Relaxed structures: Ru3NiAl6

One point defect at a time was put into Ru3NiAl6: Ru vacancy (next to 9 Al, 1 Ni and 4 Ru); Ru vacancy (next to 9 Al, 4 Ni and 1 Ru). The perfect cell has 30 atoms. Its lattice was held, and the atoms relaxed.

Ru3NiAl6 (Amm2), relaxed in r2SCAN:
{"group": "Amm2", "cell": {"a": 4.316, "b": 4.317, "c": 14.3}, "sites": [["Al", "2a", 0, 0, 0.0011], ["Al", "2a", 0, 0, 0.1912], ["Al", "2a", 0, 0, 0.8068], ["Al", "2b", 0.5, 0, 0.3064], ["Al", "2b", 0.5, 0, 0.5017], ["Al", "2b", 0.5, 0, 0.6944], ["Ni", "2a", 0, 0, 0.396], ["Ru", "2a", 0, 0, 0.6031], ["Ru", "2b", 0.5, 0, 0.1042], ["Ru", "2b", 0.5, 0, 0.895]]}

A neutral Ru vacancy (next to 9 Al, 1 Ni and 4 Ru) in Ru3NiAl6 (Amm2), 30-atom cell, relaxed in r2SCAN:
29
Lattice="4.3162 4.3168 0 4.3162 -2.1584 -7.1502 -4.3162 2.1584 -7.1502" pbc="T T T"
Al 0 0 -14.223
Al 2.158 2.158 -14.235
Al 0 0 -11.521
Al 2.158 2.158 -11.501
Al 4.353 2.089 -9.976
Al -0.037 2.228 -9.976
Al 2.198 -0.026 -9.931
Al 2.118 4.343 -9.931
Ni 0 0 -8.792
Ru 2.158 2.158 -8.661
Ni 4.323 0.007 -8.576
Ru 6.458 2.144 -8.597
Ru -2.141 2.173 -8.597
Ni -0.006 4.31 -8.576
Al 0.003 2.125 -7.153
Al 4.313 2.192 -7.153
Al 2.116 -0.006 -7.124
Al 2.2 4.323 -7.124
Ru -2.163 2.16 -5.65
Ru 2.158 2.158 -5.686
Ru 6.48 2.156 -5.65
Ru 4.285 0.044 -5.625
Ru 0.032 4.273 -5.625
Al 0.002 1.97 -4.496
Al 4.314 2.347 -4.496
Al 2.027 0.006 -4.419
Al 2.29 4.311 -4.419
Al 2.158 2.158 -2.786
Al 0 0 -2.633

A neutral Ru vacancy (next to 9 Al, 1 Ni and 4 Ru) in Ru3NiAl6 (Amm2), 30-atom cell, relaxed in PBEsol:
29
Lattice="4.3148 4.3151 0 4.3148 -2.1575 -7.1335 -4.3148 2.1575 -7.1335" pbc="T T T"
Al 0 0 -14.19
Al 2.157 2.158 -14.203
Al 0 0 -11.491
Al 2.157 2.158 -11.473
Al 4.351 2.082 -9.952
Al -0.036 2.234 -9.952
Al 2.202 -0.026 -9.903
Al 2.113 4.341 -9.903
Ni 0 0 -8.779
Ni 4.322 0.007 -8.55
Ru 6.453 2.143 -8.573
Ru -2.138 2.172 -8.573
Ru 2.157 2.158 -8.638
Ni -0.007 4.308 -8.55
Al 2.11 -0.006 -7.11
Al 0.004 2.121 -7.141
Al 4.311 2.194 -7.141
Al 2.205 4.321 -7.11
Ru 2.157 2.158 -5.68
Ru 4.282 0.047 -5.611
Ru -2.165 2.16 -5.64
Ru 6.48 2.155 -5.64
Ru 0.033 4.268 -5.611
Al 0.003 1.961 -4.491
Al 4.312 2.354 -4.491
Al 2.027 0.007 -4.409
Al 2.287 4.308 -4.409
Al 2.157 2.158 -2.77
Al 0 0 -2.621

A neutral Ru vacancy (next to 9 Al, 4 Ni and 1 Ru) in Ru3NiAl6 (Amm2), 30-atom cell, relaxed in r2SCAN:
29
Lattice="4.3162 4.3168 0 4.3162 -2.1584 -7.1502 -4.3162 2.1584 -7.1502" pbc="T T T"
Al -0.048 0.04 -11.55
Al 2.104 2.217 -11.471
Al 2.158 0 -9.943
Al 4.316 2.158 -9.941
Al 2.15 4.457 -9.85
Al -0.142 2.163 -9.841
Ni 4.292 0.029 -8.67
Ru 6.518 2.112 -8.69
Ru 2.114 2.205 -8.69
Ni 4.341 4.288 -8.67
Ni 0 4.317 -8.633
Al 2.158 0 -7.192
Al 4.316 2.158 -7.183
Al -0.033 2.183 -7.115
Al -2.134 4.284 -7.104
Al 2.134 4.349 -7.104
Al 0.033 6.451 -7.116
Ru 4.322 0 -5.74
Ru 2.17 2.157 -5.698
Ru 6.462 2.16 -5.698
Ru 4.31 4.317 -5.74
Ru -2.158 2.158 -5.576
Ru 0 4.317 -5.616
Al 2.158 0 -4.492
Al 0.048 2.118 -4.4
Al 4.316 2.158 -4.423
Al 2.213 4.258 -4.321
Al 0.142 -0.004 -2.691
Al 2.166 2.018 -2.7

A neutral Ru vacancy (next to 9 Al, 4 Ni and 1 Ru) in Ru3NiAl6 (Amm2), 30-atom cell, relaxed in PBEsol:
29
Lattice="4.3148 4.3151 0 4.3148 -2.1575 -7.1335 -4.3148 2.1575 -7.1335" pbc="T T T"
Al -0.05 0.041 -11.524
Al 2.101 2.22 -11.442
Al 2.157 0 -9.919
Al 4.315 2.158 -9.917
Al -0.145 2.163 -9.811
Al 2.148 4.458 -9.821
Ru 6.518 2.11 -8.668
Ru 2.112 2.206 -8.668
Ni 4.29 0.029 -8.647
Ni 0 4.315 -8.604
Ni 4.339 4.286 -8.647
Al 2.157 0 -7.18
Al 4.315 2.158 -7.172
Al -0.036 2.181 -7.101
Al -2.133 4.28 -7.089
Al 2.133 4.35 -7.089
Al 0.036 6.449 -7.101
Ru 4.321 0 -5.733
Ru 2.17 2.156 -5.692
Ru 6.459 2.159 -5.692
Ru 4.308 4.315 -5.733
Ru -2.157 2.158 -5.559
Ru 0 4.315 -5.603
Al 2.157 0 -4.485
Al 0.05 2.116 -4.391
Al 4.315 2.158 -4.418
Al 2.214 4.253 -4.309
Al 0.145 -0.005 -2.677
Al 2.167 2.014 -2.687
